Relaxed structures from a DFT study of Br on O's site in ZrSiO4 (I41/amd)

They can include metastable forms and reference structures, such as a clean host or a free molecule. Learned potentials proposed many of the starting structures, and made any amorphous part.

A periodic cell (BrO63Si16Zr16, charge +1), relaxed in r2SCAN:
96
Lattice="6.6226 -6.6226 5.988 6.6226 6.6226 5.988 -6.6226 -6.6226 5.988" pbc="T T T"
O 1.21 -1.777 2.642
O -1.241 -1.904 2.686
Si -0.008 -1.71 3.723
Zr 3.338 1.659 3.752
O 3.31 -2.87 4.147
O 3.295 -0.436 4.151
O -0.026 -0.408 4.706
O 0.028 -2.874 4.854
Si 3.307 -1.656 5.226
Zr -0.02 -4.952 5.26
O 4.506 -4.891 5.613
O -4.589 -4.992 5.663
O -2.131 -4.967 5.668
O 2.073 -4.969 5.662
O 2.099 1.626 5.678
O 4.544 1.641 5.663
O 4.536 -1.656 6.291
O 2.089 -1.646 6.298
Si -3.359 -4.971 6.732
Si 3.3 -4.953 6.718
Zr 0 -1.661 6.719
Zr 6.625 -1.602 6.685
Si 3.32 1.635 6.739
Zr 6.673 4.635 6.66
O -0.013 -6.178 7.147
O 6.694 -3.626 7.109
O 6.628 2.725 7.127
O -0.01 -3.742 7.171
O 6.609 0.379 7.177
Br 6.247 -6.265 7.375
O -3.384 -6.186 7.813
O 3.333 -6.178 7.796
O -3.338 -3.746 7.797
O 3.307 -3.744 7.802
O 3.339 0.421 7.812
O 3.298 2.851 7.811
Zr -3.317 -8.288 8.223
Zr 3.319 -8.311 8.224
Si -0.004 -4.969 8.222
Zr 3.307 -1.656 8.226
Si 6.61 1.567 8.266
Si 6.638 -4.435 8.464
O -1.226 -8.267 8.63
O 1.223 -8.265 8.628
O -1.219 -1.662 8.641
O 1.22 -1.652 8.632
O 5.411 -1.681 8.672
O 7.845 -1.661 8.67
O -1.222 -4.992 9.292
O 1.218 -4.996 9.289
O 5.388 1.637 9.315
O 7.828 1.633 9.315
O 7.871 -4.743 9.398
O 5.387 -4.573 9.442
Si -0.002 -8.278 9.681
Zr 3.287 -4.957 9.737
Si 0.005 -1.658 9.704
Si 6.631 -1.611 9.746
Zr 3.305 1.649 9.729
Zr 9.908 1.655 9.722
O 3.361 -7.063 10.124
O 9.959 -2.88 10.143
O 3.254 -9.512 10.162
O 3.261 -2.874 10.151
O 3.307 -0.436 10.151
O 9.963 -0.436 10.166
O -0.001 -9.493 10.746
O 0.025 -2.939 10.734
O -0.004 -7.069 10.765
O 6.669 -2.817 10.845
O 0.007 -0.465 10.794
O 6.613 -0.395 10.805
Zr -0.014 -11.539 11.085
Si 3.314 -8.275 11.212
Zr -0.004 -5.038 11.181
Si 3.312 -1.656 11.217
Si 9.959 -1.668 11.222
Zr 6.619 -4.949 11.295
O 2.075 -4.996 11.642
O 4.517 -4.999 11.671
O 4.533 -8.286 12.284
O 2.089 -8.238 12.278
O 2.083 -1.679 12.285
O 4.526 -1.655 12.289
O 11.187 -1.743 12.285
O 8.742 -1.646 12.298
Si 3.291 -4.987 12.726
Zr 6.632 -1.633 12.708
O 6.618 -6.197 13.124
O 6.62 -3.744 13.144
O 3.28 -6.196 13.806
O 3.285 -3.757 13.785
Zr 3.318 -8.279 14.215
Si 6.615 -4.979 14.188
O 5.393 -4.977 15.253
O 7.832 -4.984 15.258

A periodic cell (BrO63Si16Zr16, charge -1), relaxed in r2SCAN:
96
Lattice="6.6226 -6.6226 5.988 6.6226 6.6226 5.988 -6.6226 -6.6226 5.988" pbc="T T T"
O -1.235 -1.874 2.687
O 1.235 -1.87 2.686
Si 0 -1.759 3.735
Zr 3.272 1.673 3.748
O 3.265 -0.435 4.145
O 3.335 -2.882 4.165
O 0 -2.942 4.849
O 0 -0.48 4.752
Zr 0 -5.072 5.236
Si 3.302 -1.653 5.22
O -4.535 -4.937 5.639
O 4.534 -4.935 5.639
O -2.1 -4.979 5.677
O 2.1 -4.98 5.677
O 2.095 1.628 5.696
O 4.531 1.658 5.657
O 2.091 -1.661 6.296
O 4.535 -1.623 6.267
Si -3.338 -4.957 6.734
Si 3.337 -4.957 6.734
Zr 0 -1.703 6.715
Zr 6.623 -1.594 6.683
Si 3.321 1.655 6.743
Zr 6.623 4.686 6.65
O 6.625 -3.659 7.049
O 0 -6.191 7.147
O 6.622 0.426 7.099
O 6.623 2.752 7.146
O 0 -3.762 7.169
Br 6.617 -6.217 7.478
O -3.374 -6.176 7.809
O 3.373 -6.176 7.809
O -3.348 -3.732 7.798
O 3.345 -3.732 7.798
O 3.299 0.447 7.814
O 3.311 2.872 7.812
Zr -3.332 -8.284 8.225
Zr 3.332 -8.285 8.225
Si 0 -4.979 8.226
Zr 3.333 -1.626 8.224
Si 6.623 1.56 8.249
O -1.235 -8.265 8.644
O 1.235 -8.264 8.644
O -1.223 -1.671 8.638
O 1.223 -1.671 8.638
O 5.334 -1.38 8.641
O 7.911 -1.376 8.641
Si 6.624 -3.86 8.687
O -1.229 -4.996 9.286
O 1.229 -4.995 9.286
O 5.4 1.604 9.303
O 7.845 1.604 9.303
O 5.394 -4.71 9.435
O 7.851 -4.713 9.434
Si 6.623 -1.824 9.645
Si 0 -8.283 9.682
Zr 3.352 -4.949 9.736
Si 0 -1.66 9.697
Zr 3.311 1.653 9.735
Zr 9.934 1.653 9.735
O 3.359 -7.058 10.133
O 3.327 -2.856 10.148
O 9.916 -2.856 10.147
O 3.286 -9.505 10.154
O 3.246 -0.415 10.179
O 10.001 -0.415 10.18
O 0 -9.494 10.74
O 0 -2.936 10.727
O 0 -7.066 10.759
O 0 -0.471 10.79
O 6.623 -0.512 10.776
O 6.622 -2.843 11.028
Zr 0 -11.551 11.167
Si 3.321 -8.275 11.209
Zr -0.001 -5.019 11.18
Si 3.301 -1.647 11.225
Si 9.944 -1.647 11.225
Zr 6.622 -4.988 11.293
O 2.09 -4.965 11.644
O 4.527 -4.994 11.684
O 4.532 -8.284 12.284
O 2.087 -8.244 12.256
O 2.074 -1.729 12.285
O 11.171 -1.732 12.284
O 4.497 -1.619 12.317
O 8.748 -1.619 12.317
Si 3.301 -4.966 12.731
Zr 6.622 -1.657 12.711
O 6.622 -6.228 13.149
O 6.623 -3.775 13.207
O 3.323 -6.175 13.802
O 3.31 -3.75 13.799
Zr 3.289 -8.248 14.212
Si 6.623 -5.014 14.227
O 5.4 -5.006 15.288
O 7.845 -5.007 15.289

A periodic cell (BrO63Si16Zr16, atomic moments summing to 0.6 μB), relaxed in r2SCAN:
96
Lattice="6.6226 -6.6226 5.988 6.6226 6.6226 5.988 -6.6226 -6.6226 5.988" pbc="T T T"
O -1.232 -1.858 2.682
O 1.232 -1.857 2.682
Si 0 -1.734 3.73
Zr 3.301 1.665 3.753
O 3.271 -0.438 4.147
O 3.337 -2.881 4.166
O 0 -0.451 4.742
O 0 -2.908 4.854
Si 3.304 -1.653 5.224
Zr 0 -5.003 5.254
O -4.541 -4.94 5.639
O 4.541 -4.939 5.639
O -2.102 -4.976 5.677
O 2.102 -4.976 5.677
O 2.098 1.617 5.698
O 4.539 1.645 5.661
O 2.089 -1.659 6.3
O 4.532 -1.623 6.28
Si -3.339 -4.963 6.733
Si 3.338 -4.962 6.733
Zr 0 -1.685 6.719
Zr 6.622 -1.584 6.662
Si 3.326 1.642 6.746
Zr 6.623 4.689 6.659
O 6.624 -3.618 7.063
O 6.622 0.41 7.143
O 6.623 2.752 7.14
O 0 -6.185 7.151
O 0 -3.752 7.172
Br 6.622 -6.196 7.466
O -3.372 -6.181 7.81
O 3.371 -6.181 7.81
O -3.337 -3.739 7.8
O 3.335 -3.739 7.8
O 3.328 0.431 7.82
O 3.314 2.863 7.811
Zr -3.33 -8.291 8.224
Zr 3.33 -8.291 8.225
Si 0 -4.974 8.229
Zr 3.309 -1.647 8.227
Si 6.623 1.578 8.259
O -1.231 -8.262 8.633
O 1.23 -8.261 8.633
Si 6.623 -3.992 8.64
O -1.22 -1.663 8.639
O 1.219 -1.662 8.639
O 5.371 -1.545 8.657
O 7.874 -1.544 8.657
O -1.226 -4.99 9.291
O 1.225 -4.989 9.291
O 5.402 1.623 9.314
O 7.843 1.623 9.314
O 5.381 -4.688 9.439
O 7.865 -4.689 9.439
Si 0 -8.274 9.676
Zr 3.323 -4.958 9.741
Si 0 -1.653 9.704
Si 6.623 -1.699 9.714
Zr 3.314 1.653 9.735
Zr 9.931 1.653 9.735
O 3.352 -7.06 10.135
O 3.295 -2.868 10.149
O 9.949 -2.868 10.149
O 3.285 -9.504 10.154
O 3.273 -0.428 10.167
O 9.974 -0.428 10.168
O 0 -9.484 10.739
O 0 -2.928 10.734
O 0 -7.058 10.756
O 0 -0.461 10.793
O 6.623 -0.45 10.794
O 6.623 -2.828 10.929
Zr 0 -11.542 11.143
Si 3.319 -8.276 11.212
Zr -0.001 -5.012 11.185
Si 3.3 -1.656 11.224
Si 9.945 -1.656 11.224
Zr 6.622 -4.989 11.295
O 2.083 -4.978 11.649
O 4.523 -5.005 11.686
O 4.533 -8.282 12.288
O 2.09 -8.245 12.269
O 2.075 -1.716 12.288
O 11.17 -1.718 12.288
O 4.509 -1.637 12.303
O 8.736 -1.638 12.303
Si 3.296 -4.98 12.734
Zr 6.622 -1.646 12.714
O 6.622 -6.215 13.144
O 6.623 -3.763 13.168
O 3.294 -6.192 13.808
O 3.307 -3.759 13.799
Zr 3.313 -8.269 14.216
Si 6.623 -4.993 14.212
O 5.401 -4.991 15.275
O 7.844 -4.991 15.275

A periodic cell (BrO63Si16Zr16, charge +1), relaxed in r2SCAN:
96
Lattice="6.6226 -6.6226 5.988 6.6226 6.6226 5.988 -6.6226 -6.6226 5.988" pbc="T T T"
O -1.207 -1.819 2.689
O 1.252 -1.824 2.689
Si 0.022 -1.75 3.737
Zr 3.335 1.645 3.772
O 3.344 -2.888 4.177
O 3.303 -0.45 4.162
O 0.025 -0.504 4.799
O 0.018 -2.927 4.855
Si 3.325 -1.665 5.241
Zr 0.022 -4.974 5.286
O -4.527 -4.922 5.64
O 4.574 -4.928 5.643
O -2.079 -4.981 5.694
O 2.124 -4.978 5.695
O 2.11 1.618 5.73
O 4.554 1.644 5.676
O 2.106 -1.672 6.315
O 4.548 -1.634 6.301
Si -3.326 -4.97 6.744
Si 3.371 -4.97 6.745
Zr 0.021 -1.71 6.747
Zr 6.644 -1.551 6.703
Zr 6.643 4.718 6.656
Si 3.346 1.64 6.766
O 6.647 0.457 7.132
O 0.023 -6.192 7.21
O 0.021 -3.767 7.178
O 6.642 2.791 7.17
Br 6.661 -6.152 7.402
O 6.637 -3.477 7.396
O -3.321 -6.204 7.803
O 3.362 -6.205 7.805
O -3.336 -3.754 7.82
O 3.383 -3.753 7.821
O 3.331 0.429 7.841
O 3.356 2.861 7.832
Zr -3.317 -8.3 8.243
Zr 3.36 -8.301 8.244
Zr 3.328 -1.652 8.233
Si 0.021 -4.963 8.265
Si 6.644 1.605 8.271
O -1.2 -1.684 8.645
O 1.243 -1.686 8.645
O 5.4 -1.395 8.633
O 7.886 -1.404 8.635
O -1.198 -8.295 8.67
O 1.24 -8.296 8.671
Si 6.64 -4.074 8.867
O -1.204 -4.97 9.316
O 1.246 -4.967 9.316
O 5.433 1.603 9.341
O 7.855 1.605 9.341
O 5.385 -4.893 9.461
O 7.903 -4.879 9.464
Si 0.021 -8.288 9.738
Si 0.021 -1.66 9.706
Si 6.642 -1.462 9.653
Zr 3.34 1.647 9.747
Zr 9.948 1.647 9.749
Zr 3.33 -4.978 9.76
O 3.363 -2.878 10.144
O 9.929 -2.877 10.145
O 3.326 -9.51 10.164
O 3.358 -7.072 10.152
O 6.634 -2.988 10.248
O 3.301 -0.436 10.19
O 9.984 -0.435 10.19
O 0.02 -9.485 10.827
O 0.022 -7.046 10.772
O 0.019 -2.915 10.756
O 0.021 -0.444 10.761
O 6.646 -0.491 10.916
Zr 0.021 -11.552 11.101
Si 3.34 -8.288 11.23
Zr 0.021 -4.998 11.21
Si 3.35 -1.676 11.233
Si 9.938 -1.675 11.233
Zr 6.644 -5.13 11.321
O 2.11 -4.974 11.665
O 4.555 -5.004 11.718
O 2.116 -8.261 12.29
O 4.559 -8.292 12.303
O 2.124 -1.729 12.298
O 4.588 -1.703 12.29
O 8.7 -1.705 12.291
O 11.164 -1.724 12.299
Si 3.318 -4.982 12.755
Zr 6.644 -1.609 12.817
O 6.644 -3.749 13.067
O 6.645 -6.219 13.175
O 3.329 -6.194 13.828
O 3.31 -3.761 13.821
Zr 3.337 -8.275 14.222
Si 6.644 -4.945 14.184
O 5.426 -4.928 15.25
O 7.862 -4.927 15.251

A periodic cell (BrO167Si42Zr42, charge +1), relaxed in r2SCAN:
252
Lattice="-13.2452 0 5.988 -6.6226 -13.2452 0 3.3113 3.3113 14.9701" pbc="T T T"
O -4.536 -8.253 0.321
Si -3.309 -4.983 0.744
O -6.585 -10.2 1.151
Br -6.867 -12.867 1.367
O -9.875 -12.802 1.816
O -3.31 -6.2 1.819
O -3.317 -3.767 1.822
Zr -3.3 -1.68 2.245
Si -6.621 -4.914 2.257
Si -6.613 -11.033 2.493
O -7.837 -8.252 2.694
O -5.405 -8.242 2.693
O -1.228 -1.878 2.682
O -5.392 -1.643 2.673
O -12.028 -11.601 3.318
O -7.844 -4.935 3.32
O -5.404 -4.944 3.324
O -5.375 -11.33 3.431
O -7.863 -11.227 3.458
Zr -9.93 -4.972 3.74
Zr -3.319 -4.97 3.747
Si -6.617 -1.651 3.739
Zr -9.962 -11.576 3.761
Si -6.62 -8.212 3.774
O -9.978 -9.494 4.174
O -9.937 -7.06 4.171
O -3.311 -7.059 4.169
O -9.927 -2.882 4.161
O -3.338 -2.879 4.172
O -3.266 -0.436 4.151
O -0.013 -0.417 4.726
O -13.248 -9.547 4.807
O -13.247 -7.125 4.804
O -6.631 -7.002 4.836
O -6.621 -2.864 4.817
O -6.625 -0.437 4.815
O -6.597 -9.426 4.869
Zr -13.265 -11.62 5.25
Si -9.943 -8.278 5.247
Zr -13.246 -5.094 5.196
Si -9.93 -1.666 5.234
Si -3.305 -1.651 5.235
Zr -6.624 -11.567 5.323
Zr -6.626 -4.941 5.253
O -17.821 -11.581 5.652
O -15.37 -11.612 5.673
O -11.166 -11.606 5.667
O -8.727 -11.615 5.692
O -11.165 -4.993 5.661
O -8.722 -4.963 5.665
O -4.534 -4.963 5.667
O -2.094 -4.96 5.662
O -15.34 -8.308 6.31
O -11.161 -8.288 6.32
O -8.72 -8.282 6.316
O -4.526 -8.268 6.319
O -11.164 -1.714 6.296
O -2.086 -1.657 6.308
O -8.723 -1.647 6.319
O -4.527 -1.636 6.305
Si -16.602 -11.595 6.736
Si -9.952 -11.601 6.75
Zr -13.248 -8.356 6.738
Si -9.942 -4.981 6.735
Si -3.313 -4.963 6.734
Zr -13.211 -2.026 6.672
Zr -6.62 -1.662 6.738
Zr -6.625 -8.255 6.755
O -13.239 -3.945 7.138
O -13.252 -10.413 7.165
O -6.624 -10.378 7.179
O -13.254 -6.31 7.169
O -6.629 -6.177 7.172
O -6.629 -3.742 7.167
O -6.632 0.412 7.169
O 0 0.427 7.162
O -16.579 -10.374 7.807
O -9.947 -10.378 7.816
O -9.937 -6.198 7.809
O -3.309 -6.182 7.803
O -9.946 -3.762 7.81
O -3.314 -3.743 7.807
O -10.019 0.433 7.815
O -3.33 0.43 7.823
Si -13.245 -11.622 8.246
Zr -16.553 -8.282 8.239
Zr -9.938 -8.287 8.238
Zr -3.308 -8.28 8.215
Si -6.626 -4.961 8.242
Zr -9.937 -1.672 8.239
Zr -3.311 -1.653 8.235
Si 0.003 1.641 8.249
Si -13.248 -5.125 8.262
O -12.028 -1.809 8.645
O -14.469 -8.321 8.665
O -12.028 -8.324 8.668
O -7.844 -8.285 8.661
O -5.403 -8.282 8.66
O -7.85 -1.658 8.662
O -5.407 -1.662 8.655
O -1.218 -1.658 8.654
O -14.47 -11.61 9.307
O -12.028 -11.606 9.316
O -14.469 -5.027 9.313
O -12.027 -5.033 9.313
O -7.846 -4.964 9.31
O -5.405 -4.962 9.306
O -1.217 1.641 9.313
O 1.226 1.641 9.31
Si -13.248 -8.311 9.738
Si -6.623 -8.285 9.733
Zr -9.931 -4.976 9.733
Zr -3.311 -4.957 9.714
Si -13.246 -1.719 9.725
Si -6.625 -1.661 9.73
Si 0.002 -1.664 9.727
Zr -3.308 1.655 9.735
Zr -16.529 -11.586 9.754
O -3.312 -7.053 10.127
O -9.963 -0.442 10.145
O -16.537 -9.498 10.166
O -9.929 -9.503 10.161
O -9.934 -7.066 10.155
O -9.927 -2.883 10.159
O -3.312 -2.867 10.151
O -3.308 -0.431 10.155
O -13.25 -9.522 10.816
O -6.621 -9.503 10.807
O -13.248 -7.084 10.804
O -6.627 -7.063 10.803
O -13.222 -2.892 10.847
O -6.624 -2.877 10.804
O -6.624 -0.441 10.802
O 0.009 -0.447 10.802
Si -16.553 -8.275 11.232
Si -9.937 -8.282 11.229
Si -3.312 -8.278 11.177
Zr -13.245 -4.99 11.244
Zr -6.625 -4.966 11.227
Si -9.939 -1.658 11.226
Si -3.311 -1.649 11.224
Zr -6.61 1.642 11.241
Zr 0.01 1.646 11.231
O -8.714 -4.975 11.649
O -4.532 -4.94 11.636
O -2.09 -4.939 11.636
O 2.099 1.633 11.646
O -17.767 -11.62 11.681
O -15.329 -11.605 11.655
O -11.153 -4.976 11.651
O -4.521 1.659 11.655
O -2.079 1.667 11.654
O -15.333 -8.278 12.304
O -11.153 -8.283 12.303
O -8.717 -8.278 12.303
O -4.528 -8.266 12.258
O -8.717 -1.651 12.295
O -11.157 -1.649 12.3
O -4.529 -1.639 12.299
O -2.091 -1.646 12.296
Zr -13.244 -8.292 12.728
Zr -6.641 -8.278 12.717
Si -9.933 -4.973 12.72
Si -3.311 -4.915 12.697
Zr -13.244 -1.673 12.725
Zr -6.624 -1.66 12.722
Zr -0.003 -1.667 12.716
Si -9.918 1.641 12.739
Si -3.298 1.673 12.722
O -13.243 -6.194 13.146
O -6.622 -6.182 13.141
O -6.618 -3.746 13.147
O -0.001 0.426 13.14
O -13.237 -10.379 13.155
O -6.587 -10.374 13.162
O -13.246 -3.756 13.161
O -6.613 0.43 13.151
O -16.544 -10.379 13.798
O -9.923 -10.36 13.799
O -9.929 -6.19 13.796
O -3.31 -6.137 13.762
O -9.932 -3.753 13.788
O -3.311 -3.703 13.782
O -9.911 0.425 13.814
O -3.295 0.456 13.795
Zr -3.316 -8.189 14.07
Zr -9.936 -8.275 14.224
Si -13.244 -4.979 14.225
Si -6.618 -4.965 14.219
Zr -9.931 -1.667 14.219
Zr -3.31 -1.608 14.213
Si -6.611 1.648 14.226
Si 0.021 1.638 14.22
O -14.463 -8.285 14.646
O -12.024 -8.285 14.649
O -7.839 -8.29 14.649
O -5.405 -8.208 14.602
O -12.025 -1.664 14.641
O -7.838 -1.669 14.643
O -1.216 -1.659 14.64
O -5.396 -1.649 14.647
O -14.463 -4.98 15.293
O -12.024 -4.98 15.294
O -7.835 -4.971 15.293
O -5.395 -4.951 15.291
O -7.83 1.647 15.297
O 1.252 1.564 15.281
O -5.391 1.651 15.296
O -1.194 1.665 15.3
Si -13.245 -8.285 15.718
Si -6.61 -8.266 15.708
Zr -9.932 -4.976 15.708
Zr -3.309 -4.841 15.694
Si -6.619 -1.66 15.716
Zr -9.923 1.638 15.717
Zr -3.298 1.677 15.717
O -16.555 -9.509 16.123
O -9.934 -9.496 16.146
O -9.934 -7.064 16.145
O -9.935 -2.895 16.128
O -3.311 -2.818 16.15
O -9.93 -0.455 16.147
O -3.301 -0.398 16.143
O -13.245 -9.503 16.794
O -13.243 -7.068 16.794
O -6.616 -7.055 16.79
O -13.249 -2.884 16.787
O -6.608 -2.88 16.79
O -6.629 -0.443 16.79
Si -9.938 -8.28 17.218
Zr -13.245 -4.974 17.21
Zr -6.624 -4.964 17.22
Si -9.932 -1.683 17.205
Zr -6.616 1.647 17.211
O -11.156 -5.002 17.634
O -8.714 -4.991 17.631
O -8.706 1.637 17.629
O -4.525 1.662 17.64
O -15.342 -8.265 18.248
O -11.157 -8.289 18.293
O -11.15 -1.706 18.28
O -8.713 -1.712 18.279
Zr -13.238 -8.287 18.706
Si -9.935 -5.026 18.696
Si -9.924 1.644 18.702
O -13.264 -6.199 19.139
O -13.237 -3.758 19.132
O -6.637 2.871 19.141
O -9.915 0.357 19.731
O -9.923 2.85 19.774
Si -13.249 -4.975 20.208
O -12.018 -1.681 20.631

A periodic cell (BrO167Si42Zr42, charge -1), relaxed in r2SCAN:
252
Lattice="-13.2452 0 5.988 -6.6226 -13.2452 0 3.3113 3.3113 14.9701" pbc="T T T"
O -4.535 -8.24 0.286
Si -3.302 -4.949 0.737
O -6.625 -10.238 1.065
Br -6.622 -12.822 1.478
O -9.878 -12.793 1.825
O -3.26 -6.161 1.809
O -3.323 -3.736 1.815
Si -6.623 -4.927 2.234
Zr -3.297 -1.65 2.254
O -7.902 -7.964 2.643
O -5.343 -7.968 2.643
Si -6.627 -10.467 2.701
O -1.236 -1.853 2.69
O -5.395 -1.643 2.676
O -12.009 -11.583 3.32
O -7.848 -4.953 3.295
O -5.401 -4.958 3.299
O -7.851 -11.326 3.457
O -5.401 -11.325 3.455
Si -6.623 -8.422 3.665
Zr -9.93 -4.966 3.734
Zr -3.317 -4.959 3.739
Si -6.616 -1.675 3.747
Zr -9.894 -11.56 3.766
O -9.921 -9.465 4.173
O -9.992 -7.027 4.19
O -3.258 -7.024 4.188
O -9.923 -2.876 4.155
O -3.339 -2.875 4.176
O -3.276 -0.43 4.162
O -13.25 -9.529 4.808
O -13.248 -7.098 4.805
O -6.625 -7.11 4.79
O -6.625 -2.9 4.809
O -0.002 -0.454 4.768
O -6.622 -0.45 4.817
O -6.621 -9.446 5.057
Zr -13.249 -11.614 5.246
Zr -13.243 -5.055 5.211
Zr -6.625 -5.06 5.209
Si -9.934 -1.664 5.234
Si -3.311 -1.648 5.237
Zr -6.627 -11.58 5.323
Si -9.948 -8.255 5.251
O -17.775 -11.555 5.626
O -15.347 -11.594 5.682
O -11.163 -11.583 5.672
O -8.725 -11.62 5.72
O -11.162 -4.96 5.667
O -8.72 -4.975 5.654
O -4.534 -4.974 5.657
O -2.089 -4.943 5.67
O -15.338 -8.289 6.303
O -11.175 -8.297 6.318
O -8.75 -8.242 6.347
O -4.5 -8.238 6.346
O -11.157 -1.725 6.298
O -2.096 -1.655 6.315
O -8.723 -1.645 6.311
O -4.533 -1.636 6.308
Si -16.588 -11.575 6.74
Zr -13.257 -8.337 6.742
Zr -6.626 -8.269 6.745
Si -9.933 -4.971 6.732
Si -3.317 -4.959 6.729
Zr -13.245 -1.924 6.666
Zr -6.628 -1.684 6.726
Si -9.958 -11.593 6.76
O -6.629 -6.179 7.148
O -13.251 -3.895 7.135
O -13.253 -10.402 7.166
O -6.628 -10.391 7.244
O -13.247 -6.277 7.17
O -6.631 -3.748 7.155
O -6.633 0.413 7.168
O -0.006 0.405 7.187
O -16.605 -10.351 7.807
O -9.949 -10.374 7.832
O -9.95 -6.186 7.81
O -3.298 -6.175 7.805
O -9.916 -3.756 7.81
O -3.325 -3.739 7.803
O -9.992 0.444 7.811
O -3.347 0.435 7.83
Si -13.267 -11.617 8.243
Zr -9.936 -8.277 8.24
Zr -3.313 -8.273 8.229
Zr -16.59 -8.242 8.231
Si -6.627 -4.964 8.221
Zr -9.95 -1.66 8.235
Zr -3.321 -1.649 8.231
Si -13.246 -5.075 8.251
Si -0.005 1.619 8.27
O -14.469 -8.305 8.662
O -12.026 -8.309 8.671
O -7.851 -8.276 8.679
O -5.396 -8.273 8.677
O -12.012 -1.857 8.675
O -7.857 -1.657 8.657
O -5.412 -1.662 8.656
O -1.226 -1.66 8.66
O -14.491 -11.593 9.305
O -12.044 -11.602 9.314
O -14.461 -5.001 9.316
O -12.024 -5.013 9.31
O -7.842 -4.977 9.301
O -5.407 -4.97 9.292
O -1.228 1.613 9.336
O 1.22 1.614 9.332
Zr -9.946 -11.583 9.742
Si -13.253 -8.297 9.733
Si -6.623 -8.283 9.736
Zr -9.929 -4.966 9.729
Zr -3.314 -4.956 9.71
Si -13.246 -1.72 9.725
Si -6.634 -1.657 9.723
Si -0.004 -1.66 9.727
Zr -16.606 -11.563 9.752
O -3.305 -7.045 10.141
O -3.316 -2.862 10.147
O -9.977 -0.435 10.144
O -16.575 -9.466 10.165
O -9.931 -9.497 10.171
O -9.934 -7.055 10.16
O -9.913 -2.882 10.166
O -3.32 -0.427 10.155
O -13.247 -9.508 10.813
O -6.623 -9.504 10.808
O -13.245 -7.074 10.805
O -6.624 -7.062 10.808
O -13.243 -2.901 10.846
O -6.631 -2.875 10.795
O -6.634 -0.436 10.796
O 0.004 -0.447 10.808
Si -16.548 -8.251 11.237
Si -9.93 -8.272 11.233
Si -3.308 -8.267 11.205
Zr -13.248 -4.981 11.242
Zr -6.625 -4.968 11.213
Si -9.943 -1.65 11.222
Si -3.317 -1.646 11.223
Zr -6.636 1.654 11.224
Zr -0.001 1.653 11.236
O -8.715 -4.972 11.649
O -4.534 -4.929 11.623
O -2.089 -4.927 11.625
O -17.775 -11.628 11.706
O -15.34 -11.581 11.659
O -11.154 -4.968 11.655
O -4.538 1.668 11.656
O -2.096 1.673 11.661
O 2.093 1.65 11.651
O -15.321 -8.282 12.306
O -11.148 -8.269 12.306
O -8.711 -8.269 12.309
O -4.529 -8.259 12.275
O -11.155 -1.655 12.303
O -8.721 -1.633 12.291
O -4.537 -1.633 12.292
O -2.095 -1.637 12.291
Zr -13.239 -8.285 12.728
Zr -6.621 -8.271 12.726
Si -9.932 -4.964 12.722
Si -3.312 -4.916 12.686
Zr -13.25 -1.67 12.716
Zr -6.631 -1.651 12.712
Zr -0.003 -1.658 12.713
Si -9.921 1.65 12.747
Si -3.317 1.684 12.724
O -6.626 -6.174 13.135
O -6.638 -3.736 13.13
O -6.625 0.443 13.146
O -0.014 0.438 13.14
O -13.243 -10.368 13.153
O -6.611 -10.366 13.155
O -13.239 -6.191 13.151
O -13.239 -3.752 13.164
O -3.311 -6.133 13.74
O -16.55 -10.373 13.813
O -9.936 -10.346 13.798
O -9.93 -6.182 13.798
O -9.929 -3.742 13.788
O -3.313 -3.696 13.759
O -9.907 0.434 13.821
O -3.312 0.468 13.797
Zr -9.922 -8.265 14.232
Zr -3.309 -8.193 14.157
Si -13.238 -4.974 14.226
Si -6.629 -4.953 14.207
Zr -9.938 -1.656 14.219
Zr -3.314 -1.603 14.208
Si -6.618 1.658 14.223
Si -0.001 1.654 14.218
O -14.458 -8.279 14.649
O -5.401 -8.243 14.608
O -12.027 -1.661 14.647
O -7.848 -1.642 14.63
O -5.412 -1.632 14.636
O -1.211 -1.637 14.634
O -12.017 -8.278 14.65
O -7.83 -8.269 14.666
O -14.461 -4.973 15.289
O -12.017 -4.974 15.295
O -7.842 -4.959 15.282
O -5.399 -4.924 15.256
O 1.223 1.593 15.281
O -7.835 1.661 15.297
O -5.397 1.666 15.292
O -1.214 1.681 15.295
Si -13.239 -8.278 15.719
Si -6.588 -8.257 15.723
Zr -9.92 -4.967 15.718
Zr -3.311 -4.836 15.678
Si -6.634 -1.633 15.706
Zr -9.931 1.654 15.727
Zr -3.304 1.687 15.726
O -16.552 -9.496 16.14
O -9.933 -7.054 16.149
O -9.93 -2.88 16.132
O -3.311 -2.776 16.072
O -9.927 -9.484 16.15
O -9.931 -0.442 16.15
O -3.307 -0.379 16.15
O -13.238 -9.495 16.794
O -13.237 -7.058 16.789
O -6.574 -7.033 16.789
O -13.249 -2.881 16.783
O -6.669 -2.843 16.781
O -6.629 -0.416 16.779
Si -9.92 -8.27 17.228
Zr -13.24 -4.968 17.207
Zr -6.589 -4.925 17.21
Si -9.933 -1.667 17.209
Zr -6.616 1.662 17.216
O -11.152 -4.982 17.635
O -8.712 -4.979 17.632
O -8.71 1.65 17.631
O -4.526 1.668 17.643
O -15.332 -8.258 18.262
O -11.147 -8.286 18.295
O -11.156 -1.693 18.277
O -8.718 -1.679 18.286
Zr -13.24 -8.275 18.716
Si -9.928 -5.004 18.701
Si -9.929 1.66 18.704
O -13.241 -6.18 19.122
O -13.23 -3.743 19.122
O -6.634 2.876 19.142
O -9.932 0.381 19.73
O -9.927 2.86 19.779
Si -13.238 -4.962 20.196
O -12.018 -1.648 20.617
